Crystal record: FeTaSe4 (Cm)

The starting structure is that of MoS2 (R3m), with S replaced by Se and Mo replaced by equal parts of Fe and Ta in one ordered arrangement.

How was it computed?
The DFT code relaxed the cell in PBE+D3(BJ), with the DFT code's soft PAW datasets, plane waves to 420 eV, Gaussian smearing of 0.1 eV. A copy was also relaxed with r2SCAN+rVV10.

Computing times, on virtual CPUs of a shared Intel Xeon (Granite Rapids) server
Method | k-points | One run
PBE+D3(BJ) | 10×7×10 | 3.1 min on 2 CPUs
r2SCAN+rVV10 | 10×7×10 | 78 s on 4 CPUs
One run is the wall time to compute the 6-atom cell from scratch, at fixed geometry with those k-points, plus any analysis of its bands, orbitals and charges, which differs between methods.

The density of states is a broadened average over interpolated bands, and can be 20% or more from the value at the Fermi level itself. The properties listed below are for a state with no moment on Fe.

Where are the atoms?
The crystal is monoclinic (Cm). Its primitive cell in extended XYZ format, in Å:
6
Lattice="0 3.3819 0 -0.7865 0 5.5401 6.3221 -1.6909 -0.0447" pbc="T T T"
Fe -0.395 1.691 2.801
Se 4.541 1.691 1.69
Se 1.214 0 2.16
Se 4.034 0 4.253
Se 1.028 1.691 4.777
Ta -0.769 0 5.471

What does the calculation predict?
Method | Formation energy (eV/atom) | Volume per atom (Å³) | Density of states at E_F (states/eV per atom)
PBE+D3(BJ) | −0.557 | 19.72 | 0.31
r2SCAN+rVV10 | −0.540 | 20.58 | 0.24

It has no band gap in PBE+D3(BJ), and the states at the Fermi level are mainly Fe d and Se p.